Relaxed structures from a DFT study of Sc on Ce's site in CeO2 (Fm-3m)

They can include metastable forms and reference structures, such as a clean host or a free molecule. Learned potentials proposed many of the starting structures, and made any amorphous part.

A periodic cell (Ce38O78Sc, atomic moments summing to 0.9 μB), relaxed in r2SCAN:
117
Lattice="-8.1565 5.4377 8.1565 -8.1565 -8.1565 5.4377 8.1565 5.4377 8.1565" pbc="T T T"
O -1.354 -1.355 1.304
Ce -2.682 -0.01 2.686
O -4.075 -4.079 4.072
O -4.065 -1.361 4.067
O -1.347 -1.351 4.055
O -4.072 1.358 4.072
O -1.363 1.363 4.069
O 1.363 1.363 4.069
Ce -5.438 -5.438 5.412
Ce -2.716 -2.719 5.43
Ce -5.429 0.001 5.43
Ce 0.004 0 5.441
Ce -2.731 2.717 5.44
Ce 2.72 2.718 5.435
O -6.762 -6.757 6.839
O -6.793 -4.087 6.799
O -4.075 -4.074 6.792
O -6.798 -1.364 6.794
O -4.076 -1.356 6.791
O -1.356 -1.357 6.787
O -6.798 1.359 6.793
O -4.085 1.37 6.794
O -1.361 1.358 6.794
O 1.356 1.356 6.793
O -6.853 4.083 6.804
O -4.103 4.086 6.807
O -1.372 4.081 6.804
O 1.357 4.077 6.799
O 4.079 4.076 6.791
Ce -8.156 0.004 8.15
Ce -8.183 -5.434 8.161
Ce -5.437 -2.717 8.156
Ce -2.726 0.005 8.158
Ce -0.001 2.712 8.162
Ce -5.471 2.753 8.15
Ce -2.72 5.438 8.161
O -9.528 -4.077 9.523
O -6.804 -4.067 9.519
O -4.083 -4.084 9.508
O -9.517 -1.358 9.515
O -4.08 -1.356 9.512
O -1.361 -1.362 9.512
O -6.799 -1.338 9.514
O -9.514 1.36 9.508
O -6.801 1.408 9.512
O -4.084 1.363 9.515
O -1.362 1.352 9.525
O 1.359 1.354 9.515
O -4.088 4.074 9.522
O -1.363 4.075 9.518
O 1.359 4.077 9.515
O 4.08 4.077 9.507
O -6.839 4.181 9.476
Ce -8.161 2.753 10.842
Ce -8.156 -2.717 10.877
Ce -2.712 -2.72 10.879
Ce -10.873 0.002 10.867
Ce -5.432 0.009 10.874
Ce -0.007 -0.032 10.908
Ce -2.718 2.705 10.874
Ce 2.723 2.719 10.867
Ce -5.441 5.406 10.878
Ce 0.004 5.438 10.876
O -12.247 -1.356 12.233
O -9.52 -1.357 12.233
O -6.798 -1.359 12.232
O -4.076 -1.362 12.232
O -1.354 -1.418 12.239
O -4.065 1.348 12.238
O -1.348 1.331 12.243
O 1.365 1.345 12.23
O -9.512 1.369 12.226
O -6.789 1.36 12.23
O -6.791 4.073 12.235
O -4.076 4.064 12.235
O -1.353 4.062 12.236
O 1.364 4.07 12.233
O -4.076 6.788 12.237
O -1.358 6.787 12.229
O 1.367 6.791 12.229
Ce -5.43 -2.721 13.587
Ce -8.152 0.007 13.587
Ce -2.682 -0.032 13.587
Ce -5.432 2.702 13.6
Ce 0.004 2.717 13.599
Ce -2.717 5.435 13.594
Ce 0.003 8.16 13.598
O -9.514 -1.362 14.948
O -6.774 -1.362 14.947
O -4.019 -1.365 14.949
O -1.237 -1.407 14.904
O -9.513 1.36 14.95
O -1.36 6.796 14.949
O -12.247 -1.358 14.958
O -4.076 1.35 14.96
O -1.365 1.346 14.961
O -6.796 1.357 14.954
O -6.798 4.075 14.972
O -4.08 4.074 14.956
O -1.358 4.073 14.953
O -4.081 6.792 14.951
O -1.346 9.528 14.961
Sc -0.128 10.754 16.179
Ce -10.877 -0.002 16.312
Ce -5.427 -0.003 16.316
Ce -8.159 2.714 16.317
Ce -2.733 2.719 16.319
Ce -5.437 5.438 16.324
Ce -2.709 8.164 16.308
O -9.519 1.355 17.671
O -6.799 1.357 17.673
O -4.089 1.358 17.686
O -6.803 4.073 17.726
O -4.085 4.078 17.674
O -4.078 6.796 17.672
Ce -5.471 2.71 19.069
O -6.847 4.03 20.505

A periodic cell (Ce38O78Sc, charge +2, atomic moments summing to 0.9 μB), relaxed in r2SCAN:
117
Lattice="-8.1565 5.4377 8.1565 -8.1565 -8.1565 5.4377 8.1565 5.4377 8.1565" pbc="T T T"
O -1.402 -1.409 1.33
Ce -2.704 0.003 2.701
O 1.366 1.362 3.816
O -4.005 -4.01 4.068
O -4.056 -1.333 4.066
O -1.32 -1.328 4.061
O -4.069 1.364 4.072
O -1.355 1.387 4.096
O -6.881 -6.877 4.686
Ce -5.242 -5.242 5.431
Ce -2.652 -2.657 5.437
Ce -5.425 0.004 5.428
Ce 0.012 0.007 5.427
Ce 2.729 2.727 5.41
Ce -2.721 2.706 5.451
O -6.903 -6.906 6.043
O 1.361 1.36 6.686
O -9.424 -6.87 6.795
O -6.75 -4.157 6.805
O -4.004 -4.007 6.801
O -6.789 -1.388 6.793
O -4.067 -1.325 6.796
O -1.334 -1.34 6.779
O -6.799 1.374 6.801
O -4.09 1.387 6.796
O -1.358 1.365 6.799
O -6.859 4.135 6.816
O -4.095 4.096 6.804
O -1.376 4.096 6.797
O 1.353 4.078 6.791
O 4.057 4.068 6.775
Ce -2.741 0.017 8.145
Ce -0.007 2.741 8.129
Ce 2.719 5.429 8.143
Ce -8.234 -5.384 8.188
Ce -5.431 -2.694 8.179
Ce -8.155 -0.002 8.156
Ce -5.486 2.754 8.16
O 1.327 1.361 9.449
O -9.522 -4.075 9.505
O -6.816 -4.062 9.526
O -4.078 -4.087 9.507
O -9.511 -1.363 9.513
O -4.08 -1.355 9.517
O -6.79 -1.339 9.515
O -1.364 -1.332 9.495
O -9.523 1.335 9.518
O -6.804 1.401 9.517
O -4.092 1.379 9.515
O -1.374 1.372 9.522
O -4.096 4.094 9.522
O -1.379 4.093 9.505
O 1.345 4.079 9.508
O 4.053 4.063 9.504
O -6.869 4.168 9.534
Ce -0.08 0.049 10.832
Ce 2.718 2.74 10.844
Ce -8.154 -2.703 10.884
Ce -2.703 -2.715 10.892
Ce -10.851 0 10.852
Ce -5.425 0.015 10.88
Ce -8.142 2.726 10.869
Ce -2.72 2.715 10.875
Ce -5.38 5.357 10.92
Ce -0.002 5.435 10.874
O -6.796 -1.355 12.234
O -4.048 -1.369 12.234
O -1.292 -1.419 12.231
O -12.301 -1.317 12.218
O -9.541 -1.348 12.238
O -4.048 1.343 12.243
O -1.336 1.344 12.227
O 1.406 1.289 12.195
O -9.478 1.38 12.239
O -6.769 1.361 12.241
O 1.37 4.044 12.229
O -4.062 4.06 12.228
O -1.341 4.065 12.236
O -1.35 6.802 12.236
O 1.367 6.779 12.234
O -6.757 4.076 12.295
O -4.064 6.77 12.253
Ce -10.883 -2.701 13.597
Ce -2.674 -0.054 13.587
Ce -8.148 0.015 13.598
Ce -5.417 2.686 13.622
Ce 0.021 2.71 13.586
Ce -2.699 5.431 13.607
Ce 0.008 8.159 13.611
O -4.042 -1.375 14.943
O -1.339 1.339 14.947
O -1.342 4.053 14.945
O -9.55 -1.351 14.956
O -6.795 -1.363 14.95
O -12.317 -1.315 14.974
O -4.055 1.337 14.96
O -9.478 1.375 14.977
O -6.781 1.359 14.961
O -4.071 4.072 14.95
O -4.093 6.783 14.961
O -1.361 6.771 14.954
O -1.396 9.474 14.984
O -6.791 4.078 15.06
Ce -10.852 0.003 16.337
Ce -5.428 -0.023 16.302
Ce -8.152 2.713 16.339
Ce -2.721 2.724 16.298
Ce -5.434 5.435 16.323
Ce -2.752 8.123 16.303
Sc -0.267 10.584 16.328
O -6.77 1.346 17.669
O -9.503 1.37 17.694
O -4.077 1.352 17.687
O -4.075 4.049 17.651
O -4.103 6.77 17.678
O -6.798 4.074 17.924
Ce -5.387 2.638 19.003

A periodic cell (Ce38O78Sc, charge +2, atomic moments summing to 0.9 μB), relaxed in r2SCAN:
117
Lattice="-8.1565 5.4377 8.1565 -8.1565 -8.1565 5.4377 8.1565 5.4377 8.1565" pbc="T T T"
O -1.37 -1.222 1.276
Ce -2.764 -0.086 2.777
O -1.38 1.405 3.966
O -4.087 -4.084 4.075
O -4.073 -1.379 4.084
O -1.357 -1.345 4.071
O -4.096 1.327 4.089
O 1.376 1.4 4.061
Ce -5.4 -5.408 5.363
Ce 0.003 0.013 5.438
Ce -2.701 -2.73 5.453
Ce -5.449 -0.017 5.451
Ce -2.747 2.718 5.457
Ce 2.744 2.713 5.466
O -8.471 -6.956 6.645
O -1.359 1.363 6.75
O -6.819 4.012 6.741
O -7.146 -6.779 6.822
O -6.777 -4.117 6.839
O -4.059 -4.083 6.779
O -6.8 -1.396 6.803
O -4.072 -1.36 6.804
O -1.351 -1.354 6.809
O -6.797 1.318 6.79
O -4.078 1.367 6.802
O 1.357 1.36 6.791
O -4.09 4.089 6.805
O -1.372 4.09 6.834
O 1.375 4.091 6.835
O 4.095 4.089 6.813
Ce -5.409 -2.701 8.162
Ce -8.157 -0.005 8.154
Ce -2.716 0.001 8.163
Ce -5.454 2.726 8.155
Ce -0.001 2.716 8.162
Ce -2.733 5.434 8.158
Ce 2.734 5.432 8.159
Ce -8.145 -5.244 8.36
O -6.81 4.145 9.446
O -4.076 -4.097 9.52
O -4.071 -1.366 9.511
O -9.521 -1.311 9.523
O -6.794 -1.322 9.522
O -1.356 1.341 9.508
O 1.355 1.34 9.529
O -9.512 1.429 9.507
O -6.804 1.398 9.509
O -4.077 1.356 9.513
O -4.067 4.073 9.538
O -1.36 4.071 9.526
O 1.352 4.072 9.524
O 4.054 4.063 9.54
O -9.523 -4.002 9.591
O -6.785 -4.007 9.592
O -1.355 -1.376 9.573
Ce -8.15 2.769 10.826
Ce -8.157 -2.656 10.944
Ce -2.708 -2.729 10.886
Ce 0.008 -0.067 10.917
Ce -10.866 0.017 10.862
Ce -5.45 0.016 10.86
Ce -2.699 2.706 10.856
Ce 2.697 2.705 10.861
Ce -5.399 5.359 10.921
Ce 0.001 5.415 10.876
O -12.226 -1.339 12.232
O -9.518 -1.34 12.25
O -4.099 -1.341 12.222
O -1.357 1.318 12.234
O 1.36 1.318 12.25
O -9.514 1.38 12.224
O -6.8 1.386 12.222
O -4.07 1.358 12.228
O -1.354 4.042 12.246
O 1.351 4.041 12.245
O -6.796 4.101 12.22
O -4.085 4.061 12.235
O -4.066 6.763 12.243
O -1.362 6.765 12.219
O 1.361 6.767 12.218
O -6.802 -1.34 12.252
O -1.371 -1.464 12.369
Ce -2.762 0.039 13.51
Ce 0.003 8.101 13.545
Ce -8.155 0.024 13.592
Ce -5.457 2.712 13.606
Ce 0.004 2.691 13.61
Ce -2.71 5.416 13.604
O -9.511 1.356 14.946
O -6.802 1.356 14.948
O -4.101 1.36 14.933
O -6.805 4.083 14.949
O -1.364 6.739 14.948
O -1.331 9.438 14.896
O -12.421 -1.364 14.957
O -9.559 -1.365 14.952
O -6.728 -1.365 14.952
O -3.839 -1.369 14.953
O -1.381 1.222 14.997
O -1.359 4.001 14.96
O -4.083 4.077 14.961
O -4.076 6.805 14.959
Sc -0.018 10.556 16.011
Ce -10.891 -0.006 16.317
Ce -5.42 -0.004 16.317
Ce -8.156 2.703 16.32
Ce -2.749 2.727 16.321
Ce -5.441 5.435 16.322
Ce -2.711 8.16 16.311
O -9.525 1.339 17.644
O -6.787 1.337 17.642
O -4.078 1.338 17.67
O -6.802 4.063 17.698
O -4.083 4.066 17.67
O -4.079 6.791 17.67
Ce -5.457 2.714 19.045
O -6.808 3.994 20.452

A periodic cell (Ce19O40Sc, charge +3, net moment 2 μB), relaxed in HSE06:
60
Lattice="-2.7188 5.4377 8.1565 8.1565 5.4377 2.7188 -8.1565 5.4377 -2.7188" pbc="T T T"
Sc -8.144 5.646 -2.341
O -4.118 6.772 -1.353
O -4.06 4.052 -1.33
O -6.813 6.844 -1.302
Ce -5.46 5.426 -0.01
Ce -2.661 2.749 0.061
Ce -2.773 8.055 0.08
O 1.482 4.111 1.334
O -1.345 6.805 1.342
O -4.094 9.467 1.345
O -1.363 9.563 1.305
O 1.36 9.583 1.323
O -4.043 4.055 1.401
O -1.299 4.108 1.385
O -6.805 6.819 1.395
O -4.068 6.775 1.364
O 1.415 6.819 1.35
Ce -2.727 10.818 2.638
Ce 0.039 2.74 2.73
Ce -2.7 5.424 2.743
Ce 2.786 5.444 2.716
Ce -5.481 8.15 2.715
Ce -0.002 8.214 2.654
O 4.098 6.776 4.033
O -1.404 9.498 4.034
O -4.137 12.165 4.007
O -1.375 12.172 4.032
O -1.337 4.05 4.147
O 1.38 4.126 4.064
O -4.081 6.779 4.069
O -1.332 6.8 4.064
O 1.38 6.811 4.058
O 6.818 6.836 4.112
O -7.079 9.522 4.086
O -4.214 9.483 4.081
O 1.35 9.524 4.053
Ce -2.74 13.361 5.231
Ce 0.053 5.512 5.3
Ce -2.736 8.207 5.395
Ce 2.7 8.162 5.409
Ce -0.008 10.861 5.427
Ce -5.509 10.857 5.455
O -4.122 12.276 6.745
O -3.841 6.73 6.848
O 1.245 6.826 6.776
O -4.081 9.528 6.804
O -1.355 9.505 6.773
O 1.351 9.546 6.772
O 1.376 12.23 6.824
O -1.357 12.275 6.765
O -1.584 6.718 6.869
O 4.058 9.47 6.861
O -3.383 15.015 6.902
O -2.073 14.995 6.9
Ce 2.687 10.906 8.026
Ce -2.695 10.889 8.125
Ce 0.013 8.186 8.184
Ce 0.06 13.54 8.265
O 1.616 9.497 9.494
O 1.467 12.239 9.488

A periodic cell (Ce19O40Sc, charge +2, net moment 1 μB), relaxed in HSE06:
60
Lattice="-2.7188 5.4377 8.1565 8.1565 5.4377 2.7188 -8.1565 5.4377 -2.7188" pbc="T T T"
O -4.077 4.095 -1.35
O -4.17 6.84 -1.342
Ce -2.651 2.661 -0.023
Ce 0.011 5.435 0.016
Ce -2.737 8.122 0.04
Sc -0.252 10.547 0.035
Ce -5.356 5.317 0.059
O 1.26 1.252 0.582
O -6.809 6.78 1.062
O -1.351 4.049 1.348
O -1.398 9.453 1.333
O 1.397 4.026 1.368
O -4.062 4.054 1.376
O -4.069 6.75 1.386
O 1.378 6.799 1.351
O -4.106 9.496 1.355
O 1.298 9.55 1.388
O -1.337 6.761 1.483
Ce -0.099 2.763 2.744
Ce 2.738 5.467 2.715
Ce -5.439 8.167 2.68
Ce 0.031 8.169 2.737
Ce -2.702 10.895 2.694
Ce -2.716 5.441 2.756
O -1.361 9.558 4.031
O -1.332 4.089 4.055
O 1.334 4.076 4.103
O 6.875 6.721 4.089
O 1.403 6.771 4.056
O 4.129 6.785 4.062
O -4.076 6.857 4.058
O -9.551 9.54 4.085
O -4.087 9.546 4.074
O 1.381 9.49 4.119
O -6.798 9.563 4.087
O -4.123 12.264 4.1
O -1.379 12.275 4.105
O -1.346 6.817 4.361
Ce 0.072 5.37 5.406
Ce 2.75 8.151 5.447
Ce -2.801 8.264 5.373
Ce -5.467 10.909 5.449
Ce -0.01 10.91 5.395
Ce -2.734 13.615 5.486
O 1.336 12.298 6.653
O -4.018 6.777 6.779
O 1.289 6.864 6.778
O -4.07 9.522 6.782
O -1.31 9.487 6.757
O 1.434 9.605 6.809
O 4.126 9.558 6.824
O -1.385 12.227 6.813
O -4.119 12.213 6.859
O -1.439 6.724 7.425
Ce 0.203 8.391 8.148
Ce -0.039 13.636 8.138
Ce 2.798 10.956 8.165
O 1.413 9.59 9.523
O 1.395 12.274 9.468
O 4.066 9.482 9.556

A periodic cell (Ce19O40Sc, charge +1), relaxed in HSE06:
60
Lattice="-2.7188 5.4377 8.1565 8.1565 5.4377 2.7188 -8.1565 5.4377 -2.7188" pbc="T T T"
O -4.086 4.093 -1.34
O -4.203 6.819 -1.341
O -6.857 6.871 -1.299
Ce -2.761 2.77 -0.094
Ce -5.455 5.4 0.046
Ce -0.022 5.434 0.012
Ce -2.745 8.164 0.016
O -0.111 1.241 1.226
O -4.126 4.07 1.343
O 1.316 6.832 1.333
O 1.325 9.549 1.316
O -1.415 9.576 1.304
O -1.393 3.992 1.387
O 1.368 4.15 1.396
O 4.088 4.107 1.366
O -6.812 6.83 1.411
O -4.085 6.774 1.404
O -1.377 6.79 1.37
O 4.016 6.832 1.366
O -4.131 9.487 1.386
Ce -2.729 5.437 2.731
Ce 2.742 5.467 2.715
Ce 0.003 8.206 2.671
Ce -5.46 8.14 2.765
Ce -2.777 10.747 2.801
Ce 0.037 2.872 2.864
O -1.407 12.257 3.959
O -1.371 4.122 4.111
O 1.348 4.136 4.134
O -4.067 6.77 4.142
O -1.323 6.815 4.093
O 1.489 6.842 4.061
O 4.381 6.78 4.08
O -9.56 9.472 4.063
O -6.827 9.547 4.114
O -4.095 9.479 4.1
O -1.376 9.507 4.094
O 1.335 9.546 4.067
O -4.135 12.193 4.092
Ce 2.736 8.168 5.447
Ce -5.481 10.893 5.449
Ce -0.01 10.89 5.43
Ce -2.756 13.564 5.415
Ce -0.031 5.483 5.492
Ce -2.71 8.079 5.509
O -1.403 12.196 6.745
O -1.396 6.738 6.827
O 1.329 6.84 6.802
O -4.087 9.49 6.8
O -1.365 9.486 6.818
O 1.347 9.53 6.788
O 4.07 9.491 6.774
O -4.146 12.201 6.815
O 1.342 12.248 6.818
O -4.14 6.712 6.903
Sc -2.751 16.03 7.916
Ce 0.001 8.205 8.111
Ce -0.06 13.617 8.148
Ce 2.716 10.881 8.195
O 4.092 9.459 9.483

A periodic cell (Ce19O40Sc, net moment 1 μB), relaxed in HSE06:
60
Lattice="-2.7188 5.4377 8.1565 8.1565 5.4377 2.7188 -8.1565 5.4377 -2.7188" pbc="T T T"
O -4.094 6.8 -1.352
O -4.057 4.067 -1.346
O -6.718 6.896 -1.281
Ce -2.66 2.672 -0.002
Ce -5.399 5.369 0.021
Ce 0.007 5.448 0.012
Ce -2.722 8.159 0.013
O -6.786 6.809 1.348
O -1.361 9.51 1.309
O 1.346 9.618 1.341
O -4.065 4.058 1.371
O -1.361 4.075 1.377
O 1.365 4.12 1.361
O -4.064 6.784 1.379
O -1.349 6.793 1.392
O 4.073 6.802 1.368
O 1.356 6.854 1.355
O -4.084 9.51 1.362
Ce 2.722 5.447 2.724
Ce -2.723 5.452 2.735
Ce -5.439 8.165 2.721
Ce 0.011 8.205 2.695
Ce -2.667 10.861 2.699
Ce -0.046 2.761 2.752
O 6.954 6.762 4.041
O -1.339 9.539 4.048
O -1.372 4.103 4.093
O 1.346 4.095 4.103
O -4.074 6.802 4.087
O 1.402 6.809 4.07
O 4.164 6.783 4.083
O -9.571 9.52 4.083
O -6.819 9.547 4.099
O -4.075 9.513 4.092
O 1.38 9.517 4.073
O -4.085 12.23 4.086
O -1.363 12.257 4.074
O -1.347 6.82 4.151
Ce 2.743 8.147 5.439
Ce -5.427 10.875 5.44
Ce 0.01 10.901 5.431
Ce -0.025 5.453 5.482
Ce -2.718 8.129 5.475
Ce -2.726 13.603 5.456
O -4.079 6.738 6.796
O 1.355 6.819 6.789
O -4.055 9.488 6.813
O -1.343 9.52 6.776
O 1.367 9.538 6.779
O 4.078 9.518 6.807
O -4.087 12.22 6.815
O -1.364 12.235 6.8
O 1.351 12.265 6.788
O -1.394 6.773 6.935
Ce 0.029 8.197 8.101
Ce 2.717 10.894 8.167
Ce -0.031 13.644 8.161
O 1.368 9.524 9.508
O 4.085 9.517 9.528
Sc 5.29 10.726 10.719

A periodic cell (Ce19O40Sc, charge -1), relaxed in HSE06:
60
Lattice="-2.7188 5.4377 8.1565 8.1565 5.4377 2.7188 -8.1565 5.4377 -2.7188" pbc="T T T"
O -6.813 6.776 -1.384
Sc 0.016 0.016 0.009
Ce -2.693 2.688 0.002
Ce -5.448 5.437 -0.032
Ce 0.001 5.438 0.001
Ce -2.692 8.19 0.002
O -6.792 6.793 1.345
O -1.341 9.534 1.349
O 1.35 9.531 1.345
O -4.074 4.071 1.365
O -1.355 4.077 1.359
O 1.359 4.072 1.356
O 4.081 4.082 1.372
O -4.074 6.803 1.369
O -1.353 6.803 1.359
O 1.359 6.801 1.356
O 4.084 6.797 1.37
O -4.067 9.522 1.363
Ce 0 2.688 2.695
Ce -2.726 5.439 2.712
Ce 2.713 5.439 2.728
Ce -5.437 8.157 2.719
Ce 0.002 8.19 2.695
Ce -2.685 10.875 2.707
O -1.369 4.08 4.083
O 1.367 4.073 4.076
O -4.081 6.793 4.091
O -1.37 6.795 4.084
O 1.368 6.805 4.075
O 4.091 6.791 4.082
O 6.817 6.785 4.069
O -9.532 9.535 4.092
O -6.806 9.521 4.075
O -4.085 9.511 4.082
O -1.348 9.518 4.076
O 1.364 9.523 4.069
O -4.086 12.243 4.083
O -1.347 12.233 4.076
Ce 2.72 8.157 5.438
Ce -5.431 10.876 5.43
Ce 0.009 10.877 5.445
Ce -0.031 5.438 5.451
Ce -2.721 8.126 5.463
Ce -2.722 13.627 5.464
O -4.064 6.779 6.818
O -1.376 6.785 6.809
O 1.349 6.792 6.795
O -6.8 9.519 6.787
O -4.076 9.51 6.802
O -1.362 9.514 6.799
O 1.357 9.509 6.791
O 4.077 9.523 6.806
O -6.802 12.236 6.787
O -4.077 12.235 6.803
O -1.363 12.241 6.8
O 1.356 12.242 6.788
Ce -0.023 8.127 8.154
Ce 2.734 10.874 8.191
Ce -0.024 13.627 8.155
O 4.084 9.523 9.527

A periodic cell (Ce19O40Sc, net moment 1 μB), relaxed in HSE06:
60
Lattice="-2.7188 5.4377 8.1565 8.1565 5.4377 2.7188 -8.1565 5.4377 -2.7188" pbc="T T T"
O -6.835 6.753 -1.615
O -4.078 6.812 -1.348
Ce -2.696 2.678 -0.003
Ce -5.415 5.393 -0.039
Ce 0.011 5.442 0.008
Ce -2.697 8.176 0.018
Sc -0.115 10.755 0.014
O -6.794 6.794 1.192
O -1.335 9.533 1.327
O -4.075 4.072 1.359
O -1.355 4.071 1.355
O 1.37 4.071 1.372
O 4.102 4.1 1.368
O -4.071 6.789 1.373
O -1.353 6.798 1.426
O 1.356 6.791 1.352
O -4.073 9.513 1.367
O 1.341 9.505 1.361
Ce -0.045 2.72 2.682
Ce -2.729 5.446 2.737
Ce 2.713 5.446 2.727
Ce -5.431 8.156 2.695
Ce 0.013 8.182 2.72
Ce -2.691 10.882 2.708
O -1.354 4.079 4.062
O 1.355 4.077 4.097
O -4.079 6.811 4.083
O 1.369 6.797 4.065
O 4.084 6.793 4.075
O 6.797 6.771 4.077
O -9.531 9.514 4.079
O -6.8 9.534 4.081
O -4.082 9.517 4.093
O -1.356 9.526 4.059
O 1.369 9.516 4.08
O -4.08 12.244 4.089
O -1.351 12.246 4.084
O -1.363 6.799 4.233
Ce 2.727 8.157 5.436
Ce -5.431 10.891 5.434
Ce 0.002 10.883 5.413
Ce 0.011 5.399 5.463
Ce -2.76 8.167 5.469
Ce -2.714 13.624 5.468
O 1.355 12.255 6.716
O -4.083 6.784 6.803
O 1.358 6.813 6.783
O -6.799 9.527 6.79
O -4.073 9.516 6.801
O -1.348 9.521 6.778
O 1.379 9.538 6.795
O 4.092 9.532 6.811
O -4.075 12.238 6.83
O -1.362 12.234 6.802
O -1.391 6.769 7.026
Ce -0.033 13.622 8.147
Ce 0.057 8.21 8.154
Ce 2.748 10.899 8.178
O 1.356 12.248 9.496
O 4.106 9.539 9.555

A periodic cell (Ce19O40Sc, charge +3, net moment 2 μB), relaxed in DD-RSH-CAM:
60
Lattice="-2.7188 5.4377 8.1565 8.1565 5.4377 2.7188 -8.1565 5.4377 -2.7188" pbc="T T T"
Sc -8.132 5.647 -2.347
O -4.129 6.77 -1.356
O -4.061 4.06 -1.323
O -6.814 6.838 -1.299
Ce -5.466 5.426 -0.006
Ce -2.676 2.777 0.087
Ce -2.79 8.041 0.084
O 1.469 4.101 1.331
O -1.347 6.798 1.345
O -4.093 9.475 1.346
O -1.362 9.555 1.308
O 1.363 9.58 1.317
O -4.042 4.057 1.407
O -1.306 4.107 1.397
O -6.806 6.819 1.392
O -4.069 6.787 1.366
O 1.417 6.814 1.356
Ce -0.006 8.21 2.646
Ce -2.722 10.823 2.628
Ce 0.038 2.748 2.733
Ce 2.784 5.437 2.709
Ce -5.474 8.158 2.717
Ce -2.693 5.432 2.761
O 4.096 6.784 4.032
O -1.402 9.504 4.033
O 1.35 9.516 4.047
O -4.118 12.171 4.008
O -1.374 12.182 4.028
O 1.387 4.128 4.062
O -4.08 6.777 4.068
O -1.334 6.806 4.066
O 1.383 6.8 4.062
O 6.821 6.836 4.108
O -7.068 9.513 4.085
O -4.203 9.486 4.084
O -1.342 4.056 4.157
Ce -2.737 13.359 5.237
Ce 0.069 5.525 5.304
Ce -2.723 8.206 5.399
Ce 2.702 8.155 5.408
Ce -0.014 10.859 5.411
Ce -5.502 10.854 5.451
O -4.129 12.269 6.742
O 1.275 6.822 6.775
O -4.078 9.527 6.813
O -1.357 9.518 6.767
O 1.344 9.54 6.762
O 1.376 12.214 6.814
O -1.356 12.275 6.763
O -3.879 6.718 6.852
O -1.561 6.748 6.865
O 4.052 9.465 6.866
O -3.375 15.021 6.905
O -2.075 15.005 6.902
Ce 2.661 10.892 8.002
Ce -2.693 10.89 8.129
Ce -0.01 8.162 8.168
Ce 0.08 13.53 8.274
O 1.602 9.494 9.491
O 1.468 12.248 9.482

A periodic cell (Ce19O40Sc, charge +2, net moment 1 μB), relaxed in DD-RSH-CAM:
60
Lattice="-2.7188 5.4377 8.1565 8.1565 5.4377 2.7188 -8.1565 5.4377 -2.7188" pbc="T T T"
O -4.075 4.086 -1.345
O -4.168 6.831 -1.343
Ce -2.643 2.661 -0.03
Ce 0.009 5.439 0.017
Ce -2.736 8.127 0.043
Sc -0.247 10.547 0.034
Ce -5.348 5.31 0.077
O 1.258 1.248 0.573
O -6.806 6.789 1.061
O -1.357 4.058 1.344
O 1.381 6.794 1.349
O -1.397 9.463 1.327
O 1.398 4.024 1.37
O -4.069 4.073 1.382
O -4.066 6.762 1.389
O -4.104 9.508 1.351
O 1.301 9.538 1.395
O -1.336 6.77 1.484
Ce 2.743 5.475 2.713
Ce -5.438 8.166 2.682
Ce 0.037 8.176 2.732
Ce -2.701 10.899 2.687
Ce -0.112 2.77 2.751
Ce -2.716 5.442 2.756
O -1.328 4.077 4.046
O -1.364 9.552 4.02
O 1.332 4.087 4.113
O 6.867 6.733 4.096
O -4.079 6.845 4.053
O 1.405 6.778 4.052
O 4.126 6.798 4.06
O -9.543 9.53 4.078
O -4.085 9.527 4.072
O 1.378 9.497 4.127
O -6.791 9.557 4.094
O -4.127 12.252 4.097
O -1.381 12.268 4.11
O -1.354 6.805 4.367
Ce 0.083 5.365 5.399
Ce -2.808 8.274 5.356
Ce -0.015 10.906 5.398
Ce 2.748 8.145 5.453
Ce -5.472 10.906 5.453
Ce -2.737 13.61 5.491
O 1.335 12.291 6.649
O -4.029 6.797 6.773
O 1.284 6.858 6.775
O -4.072 9.536 6.779
O -1.308 9.488 6.752
O 4.129 9.549 6.829
O 1.434 9.592 6.817
O -1.387 12.225 6.815
O -4.118 12.228 6.859
O -1.441 6.721 7.43
Ce -0.039 13.634 8.136
Ce 0.208 8.394 8.15
Ce 2.802 10.951 8.167
O 1.416 9.577 9.521
O 1.394 12.261 9.47
O 4.069 9.496 9.554

A periodic cell (Ce19O40Sc, charge +1), relaxed in DD-RSH-CAM:
60
Lattice="-2.7188 5.4377 8.1565 8.1565 5.4377 2.7188 -8.1565 5.4377 -2.7188" pbc="T T T"
O -4.085 4.079 -1.328
O -4.189 6.805 -1.345
O -6.811 6.886 -1.291
Ce -2.775 2.775 -0.098
Ce -0.023 5.437 0.009
Ce -2.745 8.164 0.018
Ce -5.456 5.396 0.051
O -0.057 1.249 1.231
O 1.305 6.837 1.327
O 1.336 9.541 1.322
O -1.42 9.561 1.323
O -1.4 3.99 1.384
O -4.136 4.08 1.35
O 1.369 4.159 1.399
O -6.817 6.817 1.414
O -4.091 6.778 1.405
O -1.381 6.783 1.369
O 4.01 6.819 1.366
O -4.139 9.492 1.373
Ce -2.731 5.447 2.737
Ce 2.734 5.459 2.711
Ce 0 8.206 2.67
Ce -5.466 8.138 2.762
Ce -2.794 10.742 2.805
Ce 0.03 2.867 2.861
O -1.416 12.252 3.952
O -1.371 4.112 4.111
O 1.34 4.114 4.134
O -4.066 6.782 4.142
O -1.323 6.805 4.096
O 1.497 6.833 4.061
O 4.387 6.786 4.084
O -9.556 9.478 4.061
O -6.83 9.541 4.12
O -4.101 9.5 4.085
O -1.381 9.503 4.105
O 1.327 9.538 4.059
O -4.15 12.203 4.097
Ce 2.731 8.172 5.446
Ce -0.015 10.885 5.425
Ce -2.761 13.567 5.417
Ce -0.029 5.476 5.49
Ce -2.707 8.082 5.513
Ce -5.483 10.896 5.454
O -1.4 12.202 6.743
O -1.389 6.751 6.814
O 1.326 6.832 6.803
O -4.088 9.499 6.792
O -1.365 9.488 6.827
O 1.348 9.522 6.77
O 4.073 9.5 6.782
O -4.143 12.212 6.814
O 1.345 12.242 6.816
O -4.15 6.73 6.897
Sc -2.742 16.039 7.929
Ce 0.016 8.209 8.103
Ce -0.064 13.61 8.149
Ce 2.72 10.886 8.193
O 1.378 9.534 9.509
O 4.095 9.468 9.489
